Relaxed structures: AlBN2

In AlBN2, every N atom was replaced by P or As. Each began in the structure of AlBN2, and the atoms and the lattice relaxed within its symmetry.

AlBN2 (Pmm2), unstable to distortion according to a learned potential, relaxed in rev-vdW-DF2 (Quantum ESPRESSO):
{"group": "Pmm2", "cell": {"a": 2.768, "b": 6.26, "c": 5.022}, "sites": [["Al", "1a", 0, 0, 0.9584], ["Al", "1d", 0.5, 0.5, 0.2001], ["B", "1b", 0, 0.5, 0.6925], ["B", "1c", 0.5, 0, 0.4616], ["N", "1a", 0, 0, 0.5992], ["N", "1b", 0, 0.5, 0.4103], ["N", "1c", 0.5, 0, 0.1742], ["N", "1d", 0.5, 0.5, 0.837]]}

AlBP2 (Pmm2), unstable to distortion according to a learned potential, relaxed in rev-vdW-DF2 (Quantum ESPRESSO):
{"group": "Pmm2", "cell": {"a": 3.494, "b": 6.88, "c": 6.364}, "sites": [["Al", "1a", 0, 0, 0.9754], ["Al", "1d", 0.5, 0.5, 0.178], ["B", "1b", 0, 0.5, 0.6803], ["B", "1c", 0.5, 0, 0.4847], ["P", "1a", 0, 0, 0.6177], ["P", "1b", 0, 0.5, 0.3885], ["P", "1c", 0.5, 0, 0.1904], ["P", "1d", 0.5, 0.5, 0.8183]]}

AlBAs2 (Pmm2), unstable to distortion according to a learned potential, relaxed in rev-vdW-DF2 (Quantum ESPRESSO) (doubtful):
{"group": "Pmm2", "cell": {"a": 3.672, "b": 7.131, "c": 6.641}, "sites": [["Al", "1a", 0, 0, 0.9798], ["Al", "1d", 0.5, 0.5, 0.1757], ["As", "1a", 0, 0, 0.6233], ["As", "1b", 0, 0.5, 0.3819], ["As", "1c", 0.5, 0, 0.1904], ["As", "1d", 0.5, 0.5, 0.8176], ["B", "1b", 0, 0.5, 0.6768], ["B", "1c", 0.5, 0, 0.4878]]}
